Relaxed structures: Pb3Sn2SeTe4

Biaxial strain was applied to Pb3Sn2SeTe4 in the (11-20) plane. Positive strain is tensile. Indices refer to the conventional cell of the ordered crystal (R-3m). The atoms and the rest of the lattice relaxed, so that the only stress is the imposed one.

Pb3Sn2SeTe4 (R-3m), relaxed in HSE06:
{"group": "R-3m", "cell": {"a": 4.512, "c": 55.313}, "sites": [["Pb", "3b", 0, 0, 0.5], ["Pb", "6c", 0, 0, 0.3026], ["Se", "3a", 0, 0, 0], ["Sn", "6c", 0, 0, 0.0988], ["Te", "6c", 0, 0, 0.2017], ["Te", "6c", 0, 0, 0.3993]]}

Pb3Sn2SeTe4 (R-3m), -0.8% biaxial strain in the (11-20) plane, relaxed in HSE06:
{"group": "C2/m", "cell": {"a": 7.753, "b": 4.536, "c": 18.472, "beta": 98.04}, "sites": [["Pb", "2d", 0, 0.5, 0.5], ["Pb", "4i", 0.1983, 0.5, 0.0922], ["Se", "2a", 0, 0, 0], ["Sn", "4i", 0.0993, 0, 0.2963], ["Te", "4i", 0.1003, 0.5, 0.8022], ["Te", "4i", 0.2016, 0, 0.605]]}

Pb3Sn2SeTe4 (R-3m), -0.8% biaxial strain in the (11-20) plane, relaxed in PBEsol:
{"group": "C2/m", "cell": {"a": 7.669, "b": 4.488, "c": 18.259, "beta": 98.05}, "sites": [["Pb", "2d", 0, 0.5, 0.5], ["Pb", "4i", 0.1977, 0.5, 0.0916], ["Se", "2a", 0, 0, 0], ["Sn", "4i", 0.0989, 0, 0.2958], ["Te", "4i", 0.1005, 0.5, 0.8025], ["Te", "4i", 0.2017, 0, 0.6051]]}

Pb3Sn2SeTe4 (R-3m), -0.8% biaxial strain in the (11-20) plane, relaxed in r2SCAN:
{"group": "C2/m", "cell": {"a": 7.774, "b": 4.548, "c": 18.504, "beta": 98.05}, "sites": [["Pb", "2d", 0, 0.5, 0.5], ["Pb", "4i", 0.1981, 0.5, 0.0919], ["Se", "2a", 0, 0, 0], ["Sn", "4i", 0.0991, 0, 0.296], ["Te", "4i", 0.1005, 0.5, 0.8024], ["Te", "4i", 0.2016, 0, 0.6051]]}

Pb3Sn2SeTe4 (R-3m), +0.8% biaxial strain in the (11-20) plane, relaxed in HSE06:
{"group": "C2/m", "cell": {"a": 7.878, "b": 4.489, "c": 18.77, "beta": 98.04}, "sites": [["Pb", "2d", 0, 0.5, 0.5], ["Pb", "4i", 0.1963, 0.5, 0.0923], ["Se", "2a", 0, 0, 0], ["Sn", "4i", 0.0981, 0, 0.2964], ["Te", "4i", 0.1011, 0.5, 0.8021], ["Te", "4i", 0.2018, 0, 0.6049]]}

Pb3Sn2SeTe4 (R-3m), +0.8% biaxial strain in the (11-20) plane, relaxed in PBEsol:
{"group": "C2/m", "cell": {"a": 7.793, "b": 4.44, "c": 18.553, "beta": 98.05}, "sites": [["Pb", "2d", 0, 0.5, 0.5], ["Pb", "4i", 0.1966, 0.5, 0.0918], ["Se", "2a", 0, 0, 0], ["Sn", "4i", 0.0983, 0, 0.296], ["Te", "4i", 0.1011, 0.5, 0.8024], ["Te", "4i", 0.2018, 0, 0.6051]]}

Pb3Sn2SeTe4 (R-3m), +0.8% biaxial strain in the (11-20) plane, relaxed in r2SCAN:
{"group": "C2/m", "cell": {"a": 7.899, "b": 4.501, "c": 18.802, "beta": 98.05}, "sites": [["Pb", "2d", 0, 0.5, 0.5], ["Pb", "4i", 0.1963, 0.5, 0.092], ["Se", "2a", 0, 0, 0], ["Sn", "4i", 0.0981, 0, 0.2961], ["Te", "4i", 0.1012, 0.5, 0.8023], ["Te", "4i", 0.2018, 0, 0.605]]}

Pb3Sn2SeTe4 (R-3m), +1.6% biaxial strain in the (11-20) plane, relaxed in HSE06:
{"group": "C2/m", "cell": {"a": 7.941, "b": 4.466, "c": 18.919, "beta": 98.04}, "sites": [["Pb", "2d", 0, 0.5, 0.5], ["Pb", "4i", 0.1947, 0.5, 0.0925], ["Se", "2a", 0, 0, 0], ["Sn", "4i", 0.0969, 0, 0.2965], ["Te", "4i", 0.1016, 0.5, 0.802], ["Te", "4i", 0.2019, 0, 0.6049]]}

Pb3Sn2SeTe4 (R-3m), +1.6% biaxial strain in the (11-20) plane, relaxed in PBEsol:
{"group": "C2/m", "cell": {"a": 7.855, "b": 4.416, "c": 18.701, "beta": 98.05}, "sites": [["Pb", "2d", 0, 0.5, 0.5], ["Pb", "4i", 0.1958, 0.5, 0.0919], ["Se", "2a", 0, 0, 0], ["Sn", "4i", 0.0979, 0, 0.296], ["Te", "4i", 0.1015, 0.5, 0.8023], ["Te", "4i", 0.2018, 0, 0.605]]}

Pb3Sn2SeTe4 (R-3m), +1.6% biaxial strain in the (11-20) plane, relaxed in r2SCAN:
{"group": "C2/m", "cell": {"a": 7.962, "b": 4.478, "c": 18.951, "beta": 98.05}, "sites": [["Pb", "2d", 0, 0.5, 0.5], ["Pb", "4i", 0.195, 0.5, 0.0922], ["Se", "2a", 0, 0, 0], ["Sn", "4i", 0.0972, 0, 0.2962], ["Te", "4i", 0.1016, 0.5, 0.8023], ["Te", "4i", 0.2019, 0, 0.6049]]}

Pb3Sn2SeTe4 (R-3m), +1.6% biaxial strain in the (11-20) plane, other dimensions held, relaxed in HSE06:
{"group": "C2/m", "cell": {"a": 7.941, "b": 4.512, "c": 18.919, "beta": 98.04}, "sites": [["Pb", "2d", 0, 0.5, 0.5], ["Pb", "4i", 0.1957, 0.5, 0.0924], ["Se", "2a", 0, 0, 0], ["Sn", "4i", 0.0976, 0, 0.2965], ["Te", "4i", 0.1013, 0.5, 0.8021], ["Te", "4i", 0.2018, 0, 0.6049]]}

Pb3Sn2SeTe4 (R-3m), +1.6% biaxial strain in the (11-20) plane, other dimensions held, relaxed in PBEsol:
{"group": "C2/m", "cell": {"a": 7.855, "b": 4.464, "c": 18.701, "beta": 98.05}, "sites": [["Pb", "2d", 0, 0.5, 0.5], ["Pb", "4i", 0.1964, 0.5, 0.0919], ["Se", "2a", 0, 0, 0], ["Sn", "4i", 0.0982, 0, 0.296], ["Te", "4i", 0.1012, 0.5, 0.8023], ["Te", "4i", 0.2018, 0, 0.605]]}

Pb3Sn2SeTe4 (R-3m), +1.6% biaxial strain in the (11-20) plane, other dimensions held, relaxed in r2SCAN:
{"group": "C2/m", "cell": {"a": 7.962, "b": 4.524, "c": 18.951, "beta": 98.05}, "sites": [["Pb", "2d", 0, 0.5, 0.5], ["Pb", "4i", 0.1959, 0.5, 0.0921], ["Se", "2a", 0, 0, 0], ["Sn", "4i", 0.0978, 0, 0.2962], ["Te", "4i", 0.1013, 0.5, 0.8023], ["Te", "4i", 0.2018, 0, 0.6049]]}
